Relaxed structures: HfZr2TiO8

Biaxial strain was applied to HfZr2TiO8 in the (001) plane. Positive strain is tensile. Indices refer to the conventional cell of the ordered crystal (Cmm2). On the tetragonal axes of the simpler crystal in which Ti and Hf aren't told apart, (001) is of the type {001}. The atoms and the rest of the lattice relaxed, so that the only stress is the imposed one.

HfZr2TiO8 (Cmm2), -1.5% biaxial strain in the (001) plane, relaxed in r2SCAN (VASP):
{"group": "Cmm2", "cell": {"a": 6.661, "b": 6.672, "c": 6.421}, "sites": [["Hf", "2a", 0, 0, 0.7553], ["O", "4d", 0.1923, 0, 0.503], ["O", "4d", 0.2046, 0, 0.9972], ["O", "4e", 0, 0.3085, 0.7633], ["O", "4e", 0, 0.3106, 0.2365], ["Ti", "2b", 0, 0.5, 0.9989], ["Zr", "2a", 0, 0, 0.2447], ["Zr", "2b", 0, 0.5, 0.501]]}

HfZr2TiO8 (Cmm2), -1.5% biaxial strain in the (001) plane, relaxed in PBEsol (VASP):
{"group": "Cmm2", "cell": {"a": 6.648, "b": 6.655, "c": 6.391}, "sites": [["Hf", "2a", 0, 0, 0.2448], ["O", "4d", 0.1926, 0, 0.4974], ["O", "4d", 0.2047, 0, 0.0023], ["O", "4e", 0, 0.3088, 0.2366], ["O", "4e", 0, 0.3106, 0.7635], ["Ti", "2b", 0, 0.5, 0.001], ["Zr", "2a", 0, 0, 0.7551], ["Zr", "2b", 0, 0.5, 0.4993]]}

HfZr2TiO8 (Cmm2), -3% biaxial strain in the (001) plane, relaxed in r2SCAN (VASP):
{"group": "Cmm2", "cell": {"a": 6.559, "b": 6.57, "c": 6.493}, "sites": [["Hf", "2a", 0, 0, 0.7556], ["O", "4d", 0.1912, 0, 0.5031], ["O", "4d", 0.2043, 0, 0.9972], ["O", "4e", 0, 0.3093, 0.7632], ["O", "4e", 0, 0.3113, 0.2366], ["Ti", "2b", 0, 0.5, 0.9986], ["Zr", "2a", 0, 0, 0.2447], ["Zr", "2b", 0, 0.5, 0.5009]]}

HfZr2TiO8 (Cmm2), -3% biaxial strain in the (001) plane, relaxed in PBEsol (VASP):
{"group": "Cmm2", "cell": {"a": 6.547, "b": 6.554, "c": 6.464}, "sites": [["Hf", "2a", 0, 0, 0.2444], ["O", "4d", 0.1914, 0, 0.4973], ["O", "4d", 0.2044, 0, 0.0023], ["O", "4e", 0, 0.3097, 0.2368], ["O", "4e", 0, 0.3113, 0.7634], ["Ti", "2b", 0, 0.5, 0.0014], ["Zr", "2a", 0, 0, 0.7551], ["Zr", "2b", 0, 0.5, 0.4994]]}

HfZr2TiO8 (Cmm2), -4.5% biaxial strain in the (001) plane, relaxed in r2SCAN (VASP):
{"group": "Cmm2", "cell": {"a": 6.458, "b": 6.469, "c": 6.572}, "sites": [["Hf", "2a", 0, 0, 0.756], ["O", "4d", 0.1899, 0, 0.5032], ["O", "4d", 0.2036, 0, 0.9972], ["O", "4e", 0, 0.3105, 0.763], ["O", "4e", 0, 0.3123, 0.2367], ["Ti", "2b", 0, 0.5, 0.9982], ["Zr", "2a", 0, 0, 0.2446], ["Zr", "2b", 0, 0.5, 0.5008]]}

HfZr2TiO8 (Cmm2), -4.5% biaxial strain in the (001) plane, relaxed in PBEsol (VASP):
{"group": "Cmm2", "cell": {"a": 6.446, "b": 6.452, "c": 6.544}, "sites": [["Hf", "2a", 0, 0, 0.2441], ["O", "4d", 0.19, 0, 0.4972], ["O", "4d", 0.2037, 0, 0.0023], ["O", "4e", 0, 0.3109, 0.2371], ["O", "4e", 0, 0.3123, 0.7633], ["Ti", "2b", 0, 0.5, 0.0017], ["Zr", "2a", 0, 0, 0.7551], ["Zr", "2b", 0, 0.5, 0.4995]]}

HfZr2TiO8 (Cmm2), -4.5% biaxial strain in the (001) plane, other dimensions held, relaxed in r2SCAN (VASP):
{"group": "Cmm2", "cell": {"a": 6.458, "b": 6.469, "c": 6.358}, "sites": [["Hf", "2a", 0, 0, 0.7556], ["O", "4d", 0.1917, 0, 0.5029], ["O", "4d", 0.2055, 0, 0.9974], ["O", "4e", 0, 0.3089, 0.7634], ["O", "4e", 0, 0.3109, 0.2363], ["Ti", "2b", 0, 0.5, 0.9988], ["Zr", "2a", 0, 0, 0.2448], ["Zr", "2b", 0, 0.5, 0.5008]]}

HfZr2TiO8 (Cmm2), -4.5% biaxial strain in the (001) plane, other dimensions held, relaxed in PBEsol (VASP):
{"group": "Cmm2", "cell": {"a": 6.446, "b": 6.452, "c": 6.326}, "sites": [["Hf", "2a", 0, 0, 0.2445], ["O", "4d", 0.1919, 0, 0.4975], ["O", "4d", 0.2057, 0, 0.0021], ["O", "4e", 0, 0.3092, 0.2366], ["O", "4e", 0, 0.3108, 0.7637], ["Ti", "2b", 0, 0.5, 0.0011], ["Zr", "2a", 0, 0, 0.755], ["Zr", "2b", 0, 0.5, 0.4994]]}
